Relaxed structures: In3P2Sb

Films of In3P2Sb with (11-20) faces were cut to different thicknesses. Each has the bulk's composition, and bare surfaces. Indices refer to the conventional cell of the ordered crystal (P3m1). The in-plane lattice was held at the bulk's, and all atoms relaxed.

The (11-20) surface of In3P2Sb (P3m1), 4.4 Å film, relaxed in PBE (VASP):
12
Lattice="10.7541 0 0 0 7.5675 0 0 0 15.1842" pbc="T T F"
Sb 6.151 6.498 5.946
P 9.761 1.505 6.391
P 2.5 3.915 6.412
In 3.624 6.068 7.217
In 7.396 1.124 7.282
In 0.142 3.592 7.325
In 7.396 4.908 7.903
In 0.142 7.376 7.859
In 3.624 2.285 7.967
P 2.5 0.131 8.772
P 9.761 5.289 8.793
Sb 6.151 2.714 9.239

The (11-20) surface of In3P2Sb (P3m1), 6.6 Å film, relaxed in PBE (VASP):
18
Lattice="10.7541 0 0 0 7.5675 0 0 0 17.3685" pbc="T T F"
Sb 6.288 6.199 6.015
P 9.984 1.275 6.384
P 2.571 3.808 6.389
In 7.474 1.083 6.772
In 3.569 6.112 6.917
In 0.102 3.605 6.967
P 2.532 0.158 8.684
In 10.657 0.18 8.684
In 3.254 2.714 8.684
Sb 6.138 2.705 8.684
P 9.772 5.245 8.684
In 7.146 5.374 8.684
In 0.102 3.605 10.402
In 3.569 6.112 10.451
In 7.474 1.083 10.597
P 9.984 1.275 10.984
P 2.571 3.808 10.979
Sb 6.288 6.199 11.353

The (11-20) surface of In3P2Sb (P3m1), 8.7 Å film, relaxed in PBE (VASP):
24
Lattice="10.7541 0 0 0 7.5675 0 0 0 19.5527" pbc="T T F"
Sb 6.241 6.24 5.876
P 9.979 1.289 6.4
P 2.6 3.794 6.439
In 7.482 1.017 6.858
In 0.166 3.56 7.131
In 3.62 6.07 7.066
In 7.248 5.228 8.38
In 10.671 0.107 8.594
In 3.342 2.608 8.612
P 2.528 0.106 8.762
Sb 6.201 2.629 8.769
P 9.823 5.189 8.763
P 9.823 1.406 10.789
P 2.528 3.889 10.791
Sb 6.201 6.413 10.784
In 3.342 6.392 10.941
In 10.671 3.891 10.959
In 7.248 1.444 11.173
In 0.166 7.344 12.422
In 3.62 2.286 12.487
In 7.482 4.801 12.694
P 2.6 0.01 13.114
P 9.979 5.073 13.152
Sb 6.241 2.457 13.676
